Relaxed structures: Nb5BSi3

In Nb5BSi3, one B atom in 4 was replaced by Al or Ga. All runs used one cell of 36 atoms, in which the atoms and the lattice relaxed.

Nb5BSi3 (P63/mcm), relaxed in r2SCAN (VASP):
{"group": "P6_3/mcm", "cell": {"a": 7.632, "c": 5.267}, "sites": [["B", "2b", 0, 0, 0], ["Nb", "4d", "1/3", "2/3", 0], ["Nb", "6g", 0, 0.2472, 0.25], ["Si", "6g", 0, 0.4019, 0.75]]}

Nb5BSi3 (P63/mcm), relaxed in PBEsol (VASP):
{"group": "P6_3/mcm", "cell": {"a": 7.592, "c": 5.233}, "sites": [["B", "2b", 0, 0, 0], ["Nb", "4d", "1/3", "2/3", 0], ["Nb", "6g", 0, 0.2474, 0.75], ["Si", "6g", 0, 0.4013, 0.25]]}

Al substituting for B in Nb5BSi3 (P63/mcm), 1 in 4, relaxed in r2SCAN (VASP):
{"group": "P-31m", "cell": {"a": 7.683, "c": 10.578}, "sites": [["Al", "1a", 0, 0, 0], ["B", "1b", 0, 0, 0.5], ["B", "2e", 0, 0, 0.2422], ["Nb", "2c", "1/3", "2/3", 0], ["Nb", "2d", "1/3", "2/3", 0.5], ["Nb", "4h", "1/3", "2/3", 0.2499], ["Nb", "6k", 0, 0.2448, 0.6247], ["Nb", "6k", 0, 0.2658, 0.1367], ["Si", "6k", 0, 0.3937, 0.8768], ["Si", "6k", 0, 0.4045, 0.3783]]}

Al substituting for B in Nb5BSi3 (P63/mcm), 1 in 4, relaxed in PBEsol (VASP):
{"group": "P-31m", "cell": {"a": 7.642, "c": 10.515}, "sites": [["Al", "1a", 0, 0, 0], ["B", "1b", 0, 0, 0.5], ["B", "2e", 0, 0, 0.2425], ["Nb", "2c", "1/3", "2/3", 0], ["Nb", "2d", "1/3", "2/3", 0.5], ["Nb", "4h", "1/3", "2/3", 0.2498], ["Nb", "6k", 0, 0.2449, 0.6247], ["Nb", "6k", 0, 0.2663, 0.1371], ["Si", "6k", 0, 0.3929, 0.8769], ["Si", "6k", 0, 0.404, 0.3784]]}

Ga substituting for B in Nb5BSi3 (P63/mcm), 1 in 4, relaxed in r2SCAN (VASP):
{"group": "P-31m", "cell": {"a": 7.679, "c": 10.601}, "sites": [["B", "1b", 0, 0, 0.5], ["B", "2e", 0, 0, 0.2479], ["Ga", "1a", 0, 0, 0], ["Nb", "2c", "1/3", "2/3", 0], ["Nb", "2d", "1/3", "2/3", 0.5], ["Nb", "4h", "1/3", "2/3", 0.25], ["Nb", "6k", 0, 0.2458, 0.6237], ["Nb", "6k", 0, 0.264, 0.138], ["Si", "6k", 0, 0.3952, 0.876], ["Si", "6k", 0, 0.4044, 0.3781]]}

Ga substituting for B in Nb5BSi3 (P63/mcm), 1 in 4, relaxed in PBEsol (VASP):
{"group": "P-31m", "cell": {"a": 7.638, "c": 10.535}, "sites": [["B", "1b", 0, 0, 0.5], ["B", "2e", 0, 0, 0.2473], ["Ga", "1a", 0, 0, 0], ["Nb", "2c", "1/3", "2/3", 0], ["Nb", "2d", "1/3", "2/3", 0.5], ["Nb", "4h", "1/3", "2/3", 0.2499], ["Nb", "6k", 0, 0.2456, 0.6239], ["Nb", "6k", 0, 0.2645, 0.1378], ["Si", "6k", 0, 0.3944, 0.8762], ["Si", "6k", 0, 0.4039, 0.3781]]}
